Relaxed structures: YHfAl

In YHfAl, every Hf atom was replaced by Ti, Zr or Ta. Each began in the structure of YHfAl, and the atoms and the lattice relaxed within its symmetry.

YHfAl (P4/nmm), relaxed in PBEsol (our DFT code):
{"group": "P4/nmm", "origin": 2, "cell": {"a": 4.257, "c": 7.859}, "sites": [["Al", "2c", 0.25, 0.25, 0.2525], ["Hf", "2a", 0.25, 0.75, 0], ["Y", "2c", 0.25, 0.25, 0.6572]]}

YHfAl (P4/nmm), relaxed in optB88-vdW (VASP):
{"group": "P4/nmm", "origin": 2, "cell": {"a": 4.29, "c": 7.898}, "sites": [["Al", "2c", 0.25, 0.25, 0.2542], ["Hf", "2a", 0.25, 0.75, 0], ["Y", "2c", 0.25, 0.25, 0.6573]]}

YHfAl (P4/nmm), relaxed in OFR2 (VASP):
{"group": "P4/nmm", "origin": 2, "cell": {"a": 4.268, "c": 7.894}, "sites": [["Al", "2c", 0.25, 0.25, 0.2522], ["Hf", "2a", 0.25, 0.75, 0], ["Y", "2c", 0.25, 0.25, 0.6584]]}

YHfAl (P4/nmm), relaxed in r2SCAN+SOC (our DFT code):
{"group": "P4/nmm", "origin": 2, "cell": {"a": 4.303, "c": 7.961}, "sites": [["Al", "2c", 0.25, 0.25, 0.2495], ["Hf", "2a", 0.25, 0.75, 0], ["Y", "2c", 0.25, 0.25, 0.6581]]}

YHfAl (P4/nmm), relaxed in HSE06 (our DFT code):
{"group": "P4/nmm", "origin": 2, "cell": {"a": 4.317, "c": 7.973}, "sites": [["Al", "2c", 0.25, 0.25, 0.2496], ["Hf", "2a", 0.25, 0.75, 0], ["Y", "2c", 0.25, 0.25, 0.6585]]}

YHfAl (P4/nmm), relaxed in HSE12s+SOC (our DFT code):
{"group": "P4/nmm", "origin": 2, "cell": {"a": 4.323, "c": 7.974}, "sites": [["Al", "2c", 0.25, 0.25, 0.249], ["Hf", "2a", 0.25, 0.75, 0], ["Y", "2c", 0.25, 0.25, 0.658]]}

YTiAl (P4/nmm), relaxed in PBEsol (our DFT code):
{"group": "P4/nmm", "origin": 2, "cell": {"a": 4.125, "c": 7.761}, "sites": [["Al", "2c", 0.25, 0.25, 0.2389], ["Ti", "2a", 0.25, 0.75, 0], ["Y", "2c", 0.25, 0.25, 0.6593]]}

YTiAl (P4/nmm), relaxed in optB88-vdW (VASP):
{"group": "P4/nmm", "origin": 2, "cell": {"a": 4.163, "c": 7.766}, "sites": [["Al", "2c", 0.25, 0.25, 0.2399], ["Ti", "2a", 0.25, 0.75, 0], ["Y", "2c", 0.25, 0.25, 0.6595]]}

YTiAl (P4/nmm), relaxed in r2SCAN+SOC (our DFT code):
{"group": "P4/nmm", "origin": 2, "cell": {"a": 4.167, "c": 7.862}, "sites": [["Al", "2c", 0.25, 0.25, 0.2374], ["Ti", "2a", 0.25, 0.75, 0], ["Y", "2c", 0.25, 0.25, 0.6601]]}

YTiAl (P4/nmm), relaxed in HSE06 (our DFT code):
{"group": "P4/nmm", "origin": 2, "cell": {"a": 4.167, "c": 7.837}, "sites": [["Al", "2c", 0.25, 0.25, 0.2356], ["Ti", "2a", 0.25, 0.75, 0], ["Y", "2c", 0.25, 0.25, 0.6616]]}

YTiAl (P4/nmm), relaxed in HSE12s+SOC (our DFT code):
{"group": "P4/nmm", "origin": 2, "cell": {"a": 4.169, "c": 7.836}, "sites": [["Al", "2c", 0.25, 0.25, 0.2348], ["Ti", "2a", 0.25, 0.75, 0], ["Y", "2c", 0.25, 0.25, 0.6609]]}

YZrAl (P4/nmm), relaxed in PBEsol (our DFT code):
{"group": "P4/nmm", "origin": 2, "cell": {"a": 4.261, "c": 7.944}, "sites": [["Al", "2c", 0.25, 0.25, 0.2554], ["Y", "2c", 0.25, 0.25, 0.6547], ["Zr", "2a", 0.25, 0.75, 0]]}

YZrAl (P4/nmm), relaxed in optB88-vdW (VASP):
{"group": "P4/nmm", "origin": 2, "cell": {"a": 4.3, "c": 7.98}, "sites": [["Al", "2c", 0.25, 0.25, 0.2572], ["Y", "2c", 0.25, 0.25, 0.6546], ["Zr", "2a", 0.25, 0.75, 0]]}

YZrAl (P4/nmm), relaxed in OFR2 (VASP):
{"group": "P4/nmm", "origin": 2, "cell": {"a": 4.281, "c": 7.982}, "sites": [["Al", "2c", 0.25, 0.25, 0.2555], ["Y", "2c", 0.25, 0.25, 0.6556], ["Zr", "2a", 0.25, 0.75, 0]]}

YZrAl (P4/nmm), relaxed in r2SCAN+SOC (our DFT code):
{"group": "P4/nmm", "origin": 2, "cell": {"a": 4.316, "c": 8.045}, "sites": [["Al", "2c", 0.25, 0.25, 0.2536], ["Y", "2c", 0.25, 0.25, 0.6551], ["Zr", "2a", 0.25, 0.75, 0]]}

YZrAl (P4/nmm), relaxed in HSE06 (our DFT code):
{"group": "P4/nmm", "origin": 2, "cell": {"a": 4.329, "c": 8.012}, "sites": [["Al", "2c", 0.25, 0.25, 0.2515], ["Y", "2c", 0.25, 0.25, 0.6559], ["Zr", "2a", 0.25, 0.75, 0]]}

YZrAl (P4/nmm), relaxed in HSE12s+SOC (our DFT code):
{"group": "P4/nmm", "origin": 2, "cell": {"a": 4.335, "c": 8.019}, "sites": [["Al", "2c", 0.25, 0.25, 0.251], ["Y", "2c", 0.25, 0.25, 0.6555], ["Zr", "2a", 0.25, 0.75, 0]]}

YTaAl (P4/nmm), relaxed in optB88-vdW (VASP):
{"group": "P4/nmm", "origin": 2, "cell": {"a": 4.09, "c": 8.046}, "sites": [["Al", "2c", 0.25, 0.25, 0.2429], ["Ta", "2a", 0.25, 0.75, 0], ["Y", "2c", 0.25, 0.25, 0.6587]]}

YTaAl (P4/nmm), relaxed in HSE06 (our DFT code):
{"group": "P4/nmm", "origin": 2, "cell": {"a": 4.094, "c": 8.097}, "sites": [["Al", "2c", 0.25, 0.25, 0.2383], ["Ta", "2a", 0.25, 0.75, 0], ["Y", "2c", 0.25, 0.25, 0.6622]]}

YTaAl (P4/nmm), relaxed in HSE12s+SOC (our DFT code):
{"group": "P4/nmm", "origin": 2, "cell": {"a": 4.099, "c": 8.089}, "sites": [["Al", "2c", 0.25, 0.25, 0.2376], ["Ta", "2a", 0.25, 0.75, 0], ["Y", "2c", 0.25, 0.25, 0.662]]}

YTiAl (P4/nmm), held on the lattice of YHfAl, relaxed in r2SCAN (our DFT code):
{"group": "P4/nmm", "origin": 2, "cell": {"a": 4.303, "c": 7.97}, "sites": [["Al", "2c", 0.25, 0.25, 0.2326], ["Ti", "2a", 0.25, 0.75, 0], ["Y", "2c", 0.25, 0.25, 0.6679]]}

YTiAl (P4/nmm), held on the lattice of YHfAl, relaxed in PBEsol (our DFT code):
{"group": "P4/nmm", "origin": 2, "cell": {"a": 4.257, "c": 7.858}, "sites": [["Al", "2c", 0.25, 0.25, 0.2343], ["Ti", "2a", 0.25, 0.75, 0], ["Y", "2c", 0.25, 0.25, 0.6668]]}

YTiAl (P4/nmm), held on the lattice of YHfAl, relaxed in optB88-vdW (VASP):
{"group": "P4/nmm", "origin": 2, "cell": {"a": 4.289, "c": 7.901}, "sites": [["Al", "2c", 0.25, 0.25, 0.2352], ["Ti", "2a", 0.25, 0.75, 0], ["Y", "2c", 0.25, 0.25, 0.6672]]}

YTiAl (P4/nmm), held on the lattice of YHfAl, relaxed in r2SCAN+SOC (our DFT code):
{"group": "P4/nmm", "origin": 2, "cell": {"a": 4.303, "c": 7.961}, "sites": [["Al", "2c", 0.25, 0.25, 0.2327], ["Ti", "2a", 0.25, 0.75, 0], ["Y", "2c", 0.25, 0.25, 0.6677]]}

YTiAl (P4/nmm), held on the lattice of YHfAl, relaxed in HSE06 (our DFT code):
{"group": "P4/nmm", "origin": 2, "cell": {"a": 4.316, "c": 7.973}, "sites": [["Al", "2c", 0.25, 0.25, 0.2289], ["Ti", "2a", 0.25, 0.75, 0], ["Y", "2c", 0.25, 0.25, 0.6702]]}

YTiAl (P4/nmm), held on the lattice of YHfAl, relaxed in HSE12s+SOC (our DFT code):
{"group": "P4/nmm", "origin": 2, "cell": {"a": 4.323, "c": 7.974}, "sites": [["Al", "2c", 0.25, 0.25, 0.2274], ["Ti", "2a", 0.25, 0.75, 0], ["Y", "2c", 0.25, 0.25, 0.6703]]}
